Zr4GaPbC2 (P-6m2)

Zr4GaPbC2 was derived from Zr4GaSnC2 (P-6m2) by replacing Sn by Pb.

r2SCAN: meta-GGA DFT (VASP), gave the structure
PBEsol: plane-wave DFT (VASP), relaxed for itself
SevenNet-l3i5: machine-learned potential, relaxed for itself
SG4: plane-wave DFT (VASP), relaxed for itself

Computing times, on virtual CPUs of a shared Intel Xeon server
Method | k-points | One run
r2SCAN (VASP) | 12×12×3 | not given
r2SCAN (GPAW) | 12×12×3 | 2.2 min on 6 CPUs
PBEsol (VASP) | 12×12×3 | not given
SG4 (VASP) | 12×12×3 | not given
SevenNet-l3i5 | n/a | under 1 s on 1 CPU
One run is the wall time to compute the 8-atom cell from scratch, at fixed geometry with those k-points, plus any analysis of its bands, orbitals and charges, which differs between methods.

The formation energy's elemental references include diamond-cubic C. SG4 is a GGA for solids, built on the semiclassical atom's expansion to fourth order. The density of states is a broadened average over interpolated bands, and can be 20% or more from the value at the Fermi level itself.

The crystal is hexagonal (P-6m2). Its primitive cell in JSON:
{"lattice_angstrom": [[3.371, 0.0, 0.0], [-1.6855, 2.9194, 0.0], [0.0, 0.0, 14.4848]], "species": ["C", "C", "Ga", "Zr", "Zr", "Zr", "Zr", "Pb"], "fractional": [[0.6667, 0.3333, 0.2417], [0.6667, 0.3333, 0.7583], [0.0, 0.0, 0.0], [0.0, 0.0, 0.3268], [0.0, 0.0, 0.6732], [0.3333, 0.6667, 0.1551], [0.3333, 0.6667, 0.8449], [0.3333, 0.6667, 0.5]]}

Property | r2SCAN | PBEsol | SevenNet-l3i5 | SG4
Formation energy (eV/atom) | −0.856 | −0.792 | −0.725 | n/a
Volume per atom (Å³) | 17.82 | 17.37 | 17.96 | 17.35
Bulk modulus (GPa) | n/a | n/a | 119 | n/a
Density of states at E_F (states/eV per atom) | 0.28 | 0.29 | n/a | 0.29

It has no band gap in r2SCAN, and the states at the Fermi level are mainly Zr d.

At 0 K, SevenNet-l3i5 finds no imaginary vibration in a supercell of 32 atoms.